Relaxed structures: Sr2HfTiO6

Biaxial strain was applied to Sr2HfTiO6 in the (001) plane. Positive strain is tensile. The atoms and the rest of the lattice relaxed, so that the only stress is the imposed one.

Sr2HfTiO6 (Fm-3m), +0.8% biaxial strain in the (001) plane, relaxed in PBE (GPAW):
{"group": "I4/mmm", "cell": {"a": 5.769, "c": 8.06}, "sites": [["Hf", "2b", 0, 0, 0.5], ["O", "4e", 0, 0, 0.243], ["O", "8h", 0.2438, 0.2438, 0], ["Sr", "4d", 0, 0.5, 0.25], ["Ti", "2a", 0, 0, 0]]}

Sr2HfTiO6 (Fm-3m), +1.6% biaxial strain in the (001) plane, relaxed in PBE (GPAW):
{"group": "I4/mmm", "cell": {"a": 5.815, "c": 8.027}, "sites": [["Hf", "2a", 0, 0, 0], ["O", "4e", 0, 0, 0.2575], ["O", "8h", 0.2442, 0.2442, 0.5], ["Sr", "4d", 0, 0.5, 0.25], ["Ti", "2b", 0, 0, 0.5]]}

Sr2HfTiO6 (Fm-3m), +2.4% biaxial strain in the (001) plane, relaxed in PBE (GPAW):
{"group": "I4/mmm", "cell": {"a": 5.861, "c": 7.996}, "sites": [["Hf", "2b", 0, 0, 0.5], ["O", "4e", 0, 0, 0.242], ["O", "8h", 0.2447, 0.2447, 0], ["Sr", "4d", 0, 0.5, 0.25], ["Ti", "2a", 0, 0, 0]]}

Sr2HfTiO6 (Fm-3m), +2.4% biaxial strain in the (001) plane, other dimensions held, relaxed in PBE (GPAW):
{"group": "I4/mmm", "cell": {"a": 5.861, "c": 8.094}, "sites": [["Hf", "2b", 0, 0, 0.5], ["O", "4e", 0, 0, 0.2425], ["O", "8h", 0.2444, 0.2444, 0], ["Sr", "4d", 0, 0.5, 0.25], ["Ti", "2a", 0, 0, 0]]}
